Relaxed structures: Cu2HgSiS4

In Cu2HgSiS4, one Cu atom in 8 was replaced by Ca, Fe or Te. All runs used one cell of 32 atoms, in which the atoms and the lattice relaxed.

Ca substituting for Cu in Cu2HgSiS4 (Pmn21), 1 in 8, relaxed in r2SCAN:
32
Lattice="0.0103 6.5244 6.3105 0.0109 -6.5312 6.3176 7.798 0.0031 -6.3014" pbc="T T T"
S 7.799 1.809 -4.192
Hg 7.785 -2.23 -3.29
Cu 5.843 1.168 -3.135
S 3.889 -1.81 -0.944
S 6.182 1.043 -0.861
S 7.514 -2.538 -0.636
S 7.763 4.269 -0.434
Si 7.737 -4.567 -0.01
Cu 1.916 -1.114 0.03
Cu 5.835 -1.081 0.023
Hg 3.928 2.012 0.081
S 5.64 -1.029 2.294
S 2.251 -1.022 2.355
S 5.564 5.524 2.355
S 3.925 -4.201 2.585
S 3.977 2.366 2.67
Cu 2.014 1.195 3.046
Si 3.965 -2.097 3.089
Cu 5.887 1.127 3.158
Si 3.929 4.454 3.228
Hg 7.691 -2.32 3.278
S 4.102 -2.077 5.218
S 1.788 1.456 5.342
S 1.683 -5.5 5.46
S 6.062 0.927 5.46
Ca 1.853 -1.054 6.212
Si 0.014 2.166 6.3
Hg 4.112 2.342 6.346
Cu 5.828 -1.154 6.401
S 0.045 1.79 8.416
S 2.176 -1.084 8.88
Cu 2.005 1.176 9.482

Ca substituting for Cu in Cu2HgSiS4 (Pmn21), 1 in 8, relaxed in PBEsol:
32
Lattice="0.0165 6.4786 6.2581 0.0149 -6.4884 6.2683 7.7067 0.0059 -6.2442" pbc="T T T"
Hg 7.708 -2.24 -3.253
Cu 5.782 1.15 -3.099
S 3.852 -1.795 -0.902
S 6.082 1.027 -0.847
S 7.426 -2.506 -0.652
S 7.674 4.268 -0.445
Si 7.65 -4.536 -0.006
Cu 1.892 -1.104 0.026
Cu 5.789 -1.07 0.031
Si 7.717 2.164 -0.003
Hg 3.874 2.057 0.072
S 0.005 1.796 2.115
S 2.201 -1.011 2.316
S 5.604 -1.009 2.279
S 5.541 5.491 2.336
S 3.891 -4.202 2.575
S 3.94 2.319 2.637
Cu 1.998 1.167 3.015
Si 3.921 -2.088 3.06
Cu 5.826 1.114 3.139
Hg 7.615 -2.319 3.246
Si 3.904 4.41 3.214
S 4.046 -2.044 5.198
S 1.786 1.452 5.275
S 1.692 -5.477 5.414
S 5.979 0.914 5.411
Ca 1.814 -1.02 6.196
Hg 4.049 2.321 6.303
Cu 5.763 -1.139 6.354
S 0.055 1.774 8.368
S 2.149 -1.072 8.835
Cu 1.995 1.157 9.405

Fe substituting for Cu in Cu2HgSiS4 (Pmn21), 1 in 8, spin-polarized, relaxed in r2SCAN:
32
Lattice="-0.0002 6.4588 6.2763 0.0079 -6.4522 6.2695 7.628 -0.0081 -6.2682" pbc="T T T"
Hg 7.605 -2.262 -3.112
Cu 5.716 1.117 -3.121
S 3.821 -1.856 -1.018
S 5.928 1.028 -0.84
S 7.628 -2.323 -0.555
Cu 1.906 -1.124 0.016
Cu 5.741 -1.121 0.008
Si 7.618 2.06 -0.016
Hg 3.812 2.245 0.051
S 0.002 1.863 2.115
S 2.117 -1.033 2.298
S 5.517 -1.031 2.291
S 5.503 5.432 2.297
S 3.825 -4.148 2.591
S 3.823 2.304 2.604
Si 3.819 -2.06 3.103
Cu 1.919 1.119 3.135
Cu 5.721 1.114 3.148
Si 3.815 4.393 3.123
Hg 7.629 -2.241 3.186
S 3.837 -1.85 5.255
S 1.705 -5.432 5.427
S 1.692 1.047 5.418
S 5.936 1.025 5.431
S 0.001 4.157 5.733
Si 0.007 -4.414 6.246
Fe 1.898 -1.106 6.232
Cu 5.748 -1.117 6.288
Hg 3.82 2.244 6.316
S 0.009 1.848 8.385
S 2.125 -1.025 8.57
Cu 1.929 1.124 9.423

Fe substituting for Cu in Cu2HgSiS4 (Pmn21), 1 in 8, spin-polarized, relaxed in PBEsol:
32
Lattice="-0.0006 6.4086 6.2179 0.0064 -6.4031 6.2122 7.5504 -0.0069 -6.2115" pbc="T T T"
Hg 7.532 -2.254 -3.083
Cu 5.658 1.105 -3.093
S 3.786 -1.835 -0.991
S 5.842 1.012 -0.837
S 7.55 4.142 -0.541
Cu 1.885 -1.114 0.013
Cu 5.693 -1.107 0.006
Si 7.539 2.046 -0.017
Hg 3.765 2.253 0.046
S 0.006 1.842 2.122
S 2.076 -1.013 2.266
S 5.479 -1.012 2.265
S 5.468 5.402 2.268
S 3.785 -4.142 2.564
S 3.78 2.256 2.573
Si 3.778 -2.048 3.077
Cu 1.9 1.099 3.12
Cu 5.659 1.1 3.121
Si 3.775 4.353 3.085
S 3.773 -1.812 5.242
S 1.706 -5.405 5.368
S 1.689 0.996 5.373
S 5.855 1.01 5.376
S 0.018 -2.26 5.661
Si 0.009 -4.373 6.188
Fe 1.873 -1.095 6.177
Cu 5.684 -1.105 6.226
Hg 3.767 2.238 6.253
S 0.007 1.828 8.334
S 2.089 -1.001 8.45
Cu 1.911 1.102 9.332
Hg 0.014 -2.222 9.358

Te substituting for Cu in Cu2HgSiS4 (Pmn21), 1 in 8, relaxed in r2SCAN:
32
Lattice="0.1797 6.5727 6.2642 -0.1217 -6.4802 6.1684 7.9436 0.1318 -6.1804" pbc="T T T"
S 7.918 1.783 -4.132
Cu 6.024 1.184 -3.024
S 3.946 -1.78 -0.977
S 6.308 1.285 -0.765
S 7.346 -2.496 -0.728
Si 7.615 -4.515 -0.064
Cu 1.92 -1.156 -0.062
Cu 5.801 -0.822 -0.023
S 5.704 -0.846 2.24
S 2.315 -0.94 2.251
S 6.214 5.511 2.45
S 4.002 -4.018 2.55
S 4.129 2.545 2.562
Cu 2.089 1.337 2.983
Hg 0.385 -2.297 3.08
Si 4.085 -1.922 3.059
Cu 6.049 1.283 3.066
Si 4.389 4.614 3.159
S 4.204 -1.772 5.158
S 1.514 -5.46 5.297
S 1.916 1.274 5.253
S 6.119 1.038 5.38
S 0.164 4.215 5.689
Si 0.136 2.063 6.133
Hg 3.053 -3.71 6.309
Cu 6.051 -1.065 6.317
Hg 3.965 2.357 6.272
Te 1.233 -1.474 7.088
S 0.116 1.887 8.294
S 3.041 -0.393 8.398
Hg 0.082 -2.252 9.393
Cu 2.125 1.517 9.366

Te substituting for Cu in Cu2HgSiS4 (Pmn21), 1 in 8, relaxed in PBEsol:
32
Lattice="0.1808 6.4959 6.2139 -0.1361 -6.4078 6.1228 7.8586 0.1436 -6.141" pbc="T T T"
S 7.836 1.791 -4.076
Cu 5.95 1.172 -3.012
S 3.901 -1.747 -0.949
S 7.257 -2.417 -0.764
S 6.184 1.284 -0.769
Si 7.528 -4.428 -0.067
Cu 1.895 -1.133 -0.054
Cu 5.753 -0.81 -0.023
S 2.272 -0.903 2.218
S 5.666 -0.827 2.221
S 6.173 5.467 2.407
S 3.941 -3.994 2.531
S 4.068 2.48 2.545
Hg 0.386 -2.321 3.012
Si 4.032 -1.896 3.041
Cu 2.069 1.317 2.973
Cu 5.971 1.275 3.05
Si 4.346 4.561 3.129
S 4.127 -1.709 5.146
S 1.909 1.211 5.22
S 1.508 -5.399 5.26
S 6.03 1.036 5.332
S 0.176 4.179 5.628
Si 0.121 2.025 6.077
Hg 3.922 2.352 6.219
Hg 3.017 -3.658 6.278
Cu 5.985 -1.045 6.254
Te 1.204 -1.428 7.009
S 0.092 1.819 8.243
S 3.018 -0.349 8.313
Hg 0.034 -2.266 9.294
Cu 2.087 1.514 9.301
